Relaxed structures: SnZr2MoS8

One point defect at a time was put into SnZr2MoS8: S vacancy (next to 1 Sn and 2 Zr); Sn-on-S antisite (next to 1 Sn and 2 Zr); Sn-on-Zr antisite. The perfect cell has 24 atoms. Its lattice was held, and the atoms relaxed.

SnZr2MoS8 (C2/m), relaxed in r2SCAN (VASP):
{"group": "C2/m", "cell": {"a": 12.158, "b": 7.34, "c": 7.367, "beta": 122.95}, "sites": [["Mo", "2c", 0, 0, 0.5], ["S", "4i", 0.2392, 0, 0.7337], ["S", "4i", 0.2396, 0.5, 0.7308], ["S", "8j", 0.0021, 0.2311, 0.7378], ["Sn", "2a", 0, 0, 0], ["Zr", "4f", 0.25, 0.25, 0.5]]}

SnZr2MoS8 (C2/m), relaxed in PBEsol (VASP):
{"group": "C2/m", "cell": {"a": 11.875, "b": 7.2, "c": 7.312, "beta": 122.54}, "sites": [["Mo", "2c", 0, 0, 0.5], ["S", "4i", 0.2356, 0.5, 0.7313], ["S", "4i", 0.2421, 0, 0.7385], ["S", "8j", 0.0047, 0.2358, 0.7377], ["Sn", "2a", 0, 0, 0], ["Zr", "4f", 0.25, 0.25, 0.5]]}

A neutral S vacancy (next to 1 Sn and 2 Zr) in SnZr2MoS8 (C2/m), 24-atom cell, relaxed in r2SCAN (VASP):
23
Lattice="0 -7.3402 0 2.0476 3.6701 6.1905 -12.1582 0 -0.049" pbc="T T T"
Sn -11.906 0 -0.015
S -7.212 -5.359 1.496
S -4.031 -3.67 1.534
S -7.212 -1.982 1.496
S -4.004 0 1.494
S -0.966 -5.66 1.709
S -0.966 -1.68 1.709
S -10.218 -3.67 1.769
Mo -2.167 0 2.944
Zr -5.063 -5.492 2.981
Mo -7.952 -3.67 3.001
Zr -5.063 -1.848 2.981
Zr 0.91 -1.975 3.393
Zr 0.91 1.975 3.393
S -8.987 -1.899 4.432
S -6.129 0 4.379
S -8.987 1.899 4.432
S -6.102 -3.67 4.479
S -2.984 -1.698 4.482
S -2.984 1.698 4.482
S -0.01 0 4.572
S -0.009 -3.67 4.901
Sn -4.091 0 6.06

A neutral S vacancy (next to 1 Sn and 2 Zr) in SnZr2MoS8 (C2/m), 24-atom cell, relaxed in PBEsol (VASP):
23
Lattice="0 -7.2003 0 1.9899 3.6001 6.1691 -11.8747 0 -0.0293" pbc="T T T"
Sn -11.642 0 0.002
S -7.082 -5.291 1.505
S -3.887 -3.6 1.513
S -7.082 -1.909 1.505
S -3.9 0 1.458
S -0.955 -5.531 1.692
S -0.955 -1.67 1.692
S -9.981 -3.6 1.775
Zr -4.942 -5.39 2.955
Mo -7.774 -3.6 3.016
Zr -4.942 -1.81 2.955
Mo -2.11 0 2.976
Zr 0.885 -1.927 3.383
Zr 0.885 1.927 3.383
S -6.041 0 4.35
S -5.931 -3.6 4.492
S -8.742 -1.841 4.456
S -2.902 -1.697 4.481
S -2.902 1.697 4.481
S -8.742 1.841 4.456
S -0.046 0 4.607
S -0.069 -3.6 4.879
Sn -4.028 0 6.049

A neutral Sn-on-S antisite (next to 1 Sn and 2 Zr) in SnZr2MoS8 (C2/m), 24-atom cell, relaxed in r2SCAN (VASP):
24
Lattice="0 -7.3402 0 2.0476 3.6701 6.1905 -12.1582 0 -0.049" pbc="T T T"
Sn -8.745 0 0.851
S -10.421 -3.67 1.449
S -7.263 -5.36 1.609
S -7.263 -1.98 1.609
S -1.084 -5.677 1.683
S -4.124 -3.67 1.655
S -1.084 -1.664 1.683
S -3.997 0 1.666
Mo -8.638 -3.67 2.932
Zr -4.911 -1.772 3.129
Zr -4.911 1.772 3.129
Zr 0.873 -5.35 3.247
Zr 0.873 -1.99 3.247
Mo -1.714 0 3.217
S -6.225 -3.67 4.482
S -9.111 -1.959 4.474
S -6.149 0 4.481
S -9.111 1.959 4.474
S -2.937 -1.732 4.628
S -2.937 1.732 4.628
S -0.155 -3.67 4.725
S 0.098 0 4.686
Sn -4.088 0 6.104
Sn 1.982 -3.67 6.173

A neutral Sn-on-S antisite (next to 1 Sn and 2 Zr) in SnZr2MoS8 (C2/m), 24-atom cell, relaxed in PBEsol (VASP):
24
Lattice="0 -7.2003 0 1.9899 3.6001 6.1691 -11.8747 0 -0.0293" pbc="T T T"
Sn -8.604 0 0.86
S -10.171 -3.6 1.447
S -7.094 -5.266 1.648
S -7.094 -1.934 1.648
S -3.886 0 1.635
S -1.102 -5.531 1.654
S -3.955 -3.6 1.657
S -1.102 -1.669 1.654
Mo -8.427 -3.6 2.965
Zr -4.756 -1.74 3.138
Zr -4.756 1.74 3.138
Zr 0.837 -5.271 3.22
Zr 0.837 -1.93 3.22
Mo -1.715 0 3.188
S -6.131 -3.6 4.44
S -8.884 -1.889 4.493
S -6.038 0 4.465
S -8.884 1.889 4.493
S -0.215 -3.6 4.68
S -2.823 -1.728 4.651
S 0.073 0 4.701
S -2.823 1.728 4.651
Sn 1.901 -3.6 6.143
Sn -4.004 0 6.103

A neutral Sn-on-Zr antisite in SnZr2MoS8 (C2/m), 24-atom cell, relaxed in r2SCAN (VASP):
24
Lattice="0 -7.3402 0 2.0476 3.6701 6.1905 -12.1582 0 -0.049" pbc="T T T"
Sn -6.079 -3.67 -0.025
Sn 0 0 0
S -10.093 0.021 1.526
S -1.09 -5.571 1.607
S -7.161 -5.442 1.566
S -1.061 -1.642 1.638
S -4.027 -0.004 1.578
S -10.016 -3.684 1.659
S -4.007 -3.667 1.65
S -7.193 -2.023 1.665
Mo -7.94 -3.838 3.088
Zr -5.055 -1.835 3.071
Sn 1.024 -1.835 3.095
Mo -2.17 0.168 3.054
Zr -5.055 1.835 3.071
Zr 1.024 1.835 3.095
S -9.049 -2.028 4.504
S -2.918 -1.647 4.476
S -6.104 -0.003 4.491
S -0.095 0.014 4.482
S -9.02 1.901 4.534
S -6.084 -3.666 4.564
S -0.017 -3.691 4.615
S -2.95 1.772 4.576

A neutral Sn-on-Zr antisite in SnZr2MoS8 (C2/m), 24-atom cell, relaxed in PBEsol (VASP):
24
Lattice="0 -7.2003 0 1.9899 3.6001 6.1691 -11.8747 0 -0.0293" pbc="T T T"
Sn -5.937 -3.6 -0.015
Sn 0 0 0
S -9.807 0.029 1.532
S -3.957 -0.001 1.547
S -7.015 -5.385 1.551
S -1.099 -5.427 1.601
S -9.776 -3.628 1.642
S -3.872 -3.597 1.641
S -1.085 -1.616 1.648
S -7.057 -1.955 1.676
Mo -7.749 -3.789 3.089
Zr -4.942 -1.8 3.07
Sn 0.995 -1.8 3.085
Mo -2.136 0.188 3.051
Zr -4.942 1.8 3.07
Zr 0.995 1.8 3.085
S -8.8 -1.984 4.492
S -2.828 -1.645 4.464
S -6.012 -0.003 4.498
S -0.109 0.028 4.498
S -8.786 1.827 4.539
S -5.928 -3.599 4.593
S -0.078 -3.629 4.607
S -2.87 1.785 4.589
